Crystal record: Bi2Sb2Se3Te3 (C2/m)

The starting structure is that of Sb2Te3 (R-3m), with half of the Te replaced by Se and half of the Sb replaced by Bi in one ordered arrangement.

How was it computed?
Our DFT code relaxed the cell in PBE+D3(BJ), with our DFT code's soft PAW datasets, plane waves to 420 eV, Gaussian smearing of 0.02 eV. A copy was also relaxed with the machine-learned potential PET-MAD-S 1.6+D3(BJ).

Computing times, on virtual CPUs of a shared Intel Xeon (Granite Rapids) server
Method | k-points | One run
PBE+D3(BJ) (our DFT code) | 6×6×4 | 2.2 min on 2 CPUs
r2SCAN+D4 (our DFT code) | 6×6×4 | 2.4 min on 2 CPUs
HSE06@PBE (GPAW) | 4×4×2 | not given
PET-MAD-S 1.6+D3(BJ) | n/a | under 1 s on 1 CPU
One run is the wall time to compute the 10-atom cell from scratch, at fixed geometry with those k-points, plus any analysis of its bands, orbitals and charges, which differs between methods.

Where are the atoms?
The crystal is monoclinic, C2/m (No. 12), with a = 19.537 Å, b = 4.216 Å, c = 7.305 Å, β = 97.0°. Its sites are Se 4i (0.8179, 0, 0.092), 2b (0, 1/2, 0); Sb 4i (0.0964, 0, 0.185); Te 4i (0.3140, 0, 0.620), 2c (0, 0, 1/2); Bi 4i (0.3968, 0, 0.286). Bi has 3 Se at 2.88 to 3.08 and 3 Te at 3.09 to 3.19 Å; Sb has 3 Se at 2.78 to 3.03 and 3 Te at 2.99 to 3.15 Å.

What is known of its stability?
At 0 K, PET-MAD-S 1.6+D3(BJ) finds no imaginary vibration in a supercell of 20 atoms.

What does the calculation predict?
Property | PBE+D3(BJ) | PET-MAD-S 1.6+D3(BJ)
Formation energy (eV/atom) | −0.252 | −0.293
Volume per atom (Å³) | 29.85 | 30.81
Bulk modulus (GPa) | n/a | 33